Crystal record: TaV3B4 (P-1)

This crystal was derived from TaB (Cmcm) by replacing 75% of the Ta by V in an ordered pattern, then rearranging the V and Ta atoms into a pattern of space group P-1.

VASP relaxed the cell in r2SCAN, with PBE PAW potentials (B, V_sv, Ta_pv), a 520 eV cutoff, Gaussian smearing of 0.1 eV. A copy was also relaxed with the machine-learned potential SevenNet-l3i5.

Computing times, on virtual CPUs of a shared Intel Xeon server
Method | k-points | One run
r2SCAN (VASP) | 6×6×5 | not given
r2SCAN (GPAW) | 6×6×5 | 8.8 min on 8 CPUs
SevenNet-l3i5 | n/a | 1.1 s on 1 CPU
One run is the wall time to compute the 16-atom cell from scratch, at fixed geometry with those k-points, plus any analysis of its bands, orbitals and charges, which differs between methods.

The density of states is a broadened average over interpolated bands, and can be 20% or more from the value at the Fermi level itself. The k-mesh alone can make changes of about 3% in the density of states, so its trend here is hardly resolved.

The crystal is triclinic (P-1). Its primitive cell in extended XYZ format, in Å:
16
Lattice="1.5617 4.1138 3.0211 1.5583 4.1049 -3.0072 -6.2186 -0.0078 -0.0035" pbc="T T T"
B -0.049 3.598 0.777
B -3.065 3.622 -2.277
B -3.045 3.606 0.769
B -0.027 3.652 -2.278
B -0.031 4.633 2.274
B -3.046 4.656 -0.78
B -3.068 4.603 2.275
B -0.051 4.649 -0.771
V -1.537 5.328 0.745
V -0.01 1.218 0.748
V -3.095 1.226 0.751
V -3.085 7.036 -0.751
V -1.559 2.926 -0.748
V -0.001 7.029 -0.754
Ta 1.545 5.354 0.747
Ta -4.64 2.901 -0.75

Property | Method and value
Formation energy (eV/atom) | r2SCAN gives −0.860, SevenNet-l3i5 gives −0.800
Volume per atom (Å³) | r2SCAN gives 9.62, SevenNet-l3i5 gives 9.74
Bulk modulus (GPa) | SevenNet-l3i5 gives 263
Density of states within 0.4 eV of E_F (states/eV per atom) | r2SCAN gives 0.29

It has no band gap in r2SCAN, and the states at the Fermi level are mainly V d.

At 0 K, SevenNet-l3i5 finds no imaginary vibration in a supercell of 64 atoms. In r2SCAN another ordering, of space group Pm, lies 7 meV/atom lower.